Relaxed structures: Fe2AlB2

Shear strain was applied to Fe2AlB2 between [100] and [001]. The strain is the decrease of the right angle between them, in hundredths of a radian. Only the atoms relaxed in the strained cells.

Fe2AlB2 (Cmmm), +1.8% shear strain between [100] and [001], spin-polarized, relaxed in PBEsol (VASP):
{"group": "C2/m", "cell": {"a": 2.895, "b": 10.997, "c": 2.795, "beta": 91.03}, "sites": [["Al", "2d", 0, 0.5, 0.5], ["B", "4h", 0, 0.2941, 0.5], ["Fe", "4g", 0, 0.1462, 0]]}

Fe2AlB2 (Cmmm), +1.8% shear strain between [100] and [001], spin-polarized, relaxed in r2SCAN (VASP) (doubtful):
{"group": "C2/m", "cell": {"a": 2.893, "b": 10.935, "c": 2.864, "beta": 91.03}, "sites": [["Al", "2d", 0, 0.5, 0.5], ["B", "4h", 0, 0.2942, 0.5], ["Fe", "4g", 0, 0.147, 0]]}

Fe2AlB2 (Cmmm), +3.6% shear strain between [100] and [001], spin-polarized, relaxed in PBEsol (VASP):
{"group": "C2/m", "cell": {"a": 2.895, "b": 10.997, "c": 2.795, "beta": 92.06}, "sites": [["Al", "2d", 0, 0.5, 0.5], ["B", "4h", 0, 0.2941, 0.5], ["Fe", "4g", 0, 0.1461, 0]]}

Fe2AlB2 (Cmmm), +3.6% shear strain between [100] and [001], spin-polarized, relaxed in r2SCAN (VASP) (doubtful):
{"group": "C2/m", "cell": {"a": 2.893, "b": 10.935, "c": 2.864, "beta": 92.06}, "sites": [["Al", "2d", 0, 0.5, 0.5], ["B", "4h", 0, 0.2942, 0.5], ["Fe", "4g", 0, 0.147, 0]]}

Fe2AlB2 (Cmmm), +5.4% shear strain between [100] and [001], spin-polarized, relaxed in PBEsol (VASP):
{"group": "C2/m", "cell": {"a": 2.896, "b": 10.997, "c": 2.796, "beta": 93.09}, "sites": [["Al", "2d", 0, 0.5, 0.5], ["B", "4h", 0, 0.294, 0.5], ["Fe", "4g", 0, 0.1461, 0]]}

Fe2AlB2 (Cmmm), +5.4% shear strain between [100] and [001], spin-polarized, relaxed in r2SCAN (VASP) (doubtful):
{"group": "C2/m", "cell": {"a": 2.894, "b": 10.935, "c": 2.865, "beta": 93.09}, "sites": [["Al", "2d", 0, 0.5, 0.5], ["B", "4h", 0, 0.2941, 0.5], ["Fe", "4g", 0, 0.1469, 0]]}
